TaW2S4Se2 (P3m1)

TaW2S4Se2 was built from TaMo2S4Se2 (P3m1) by replacing Mo by Hf, then replacing Hf by W.

How was it computed?
Structure relaxed by rev-vdW-DF2 in the program VASP. Also run on that structure: the hybrid HSE06+D3(BJ) (VASP).

Computing times, on virtual CPUs of a shared Intel Xeon server
Method | k-points | One run
rev-vdW-DF2 (VASP) | 10×10×2 | not given
r2SCAN+D3(BJ) (GPAW) | 10×10×2 | 2.3 min on 6 CPUs
r2SCAN-L (VASP) | 10×10×2 | not given
HSE06+D3(BJ) (VASP) | 10×10×2 | not given
RPA@r2SCAN (VASP) | n/a | not given
One run is the wall time to compute the 9-atom cell from scratch, at fixed geometry with those k-points, plus any analysis of its bands, orbitals and charges, which differs between methods. HSE06+D3(BJ) (VASP) takes its exact exchange from every second k-point along each axis. The RPA's time for a cell covers about twenty starts of its program, on the primitive cell and several k-meshes, which count as one run.

A machine-learned potential finds that this structure, once disturbed, distorts and gains at least 8 meV per atom. The formation energy's elemental references include the S8 molecule. HSE06+D3(BJ) tends to make a metal's bands too wide and its moments too large, so a GGA is often nearer to measurement. The density of states is a broadened average over interpolated bands, and can be 20% or more from the value at the Fermi level itself.

Where are the atoms?
The crystal is trigonal, P3m1 (No. 156), with a = 3.257 Å, c = 19.402 Å. Its sites are S 1a (0, 0, 0.5919), 1a (0, 0, 0.7515), 1b (1/3, 2/3, 0.2758), 1b (1/3, 2/3, 0.4353); Se 1b (1/3, 2/3, 0.0896), 1b (1/3, 2/3, 0.9090); W 1a (0, 0, 0.3555), 1b (1/3, 2/3, 0.6717); Ta 1a (0, 0, 0.9992).

What does the calculation predict?
Formation energy (eV/atom): rev-vdW-DF2 gives −0.858
Volume per atom (Å³): rev-vdW-DF2 gives 19.81
Density of states at E_F (states/eV per atom): rev-vdW-DF2 gives 0.32, HSE06+D3(BJ) gives 0.18

It has no band gap in rev-vdW-DF2, and the states at the Fermi level are mainly Ta d and Se p. It has none in HSE06+D3(BJ) either.

What is known of its stability?
The RPA's numerical error is about 5 meV per atom in a crystal with a clear gap and 15 in one without, or at times three times that, so it doesn't resolve smaller differences. In RPA@r2SCAN (VASP), at the rev-vdW-DF2 geometry and so with some strain energy, this crystal's formation energy from the elements is −0.888 eV/atom.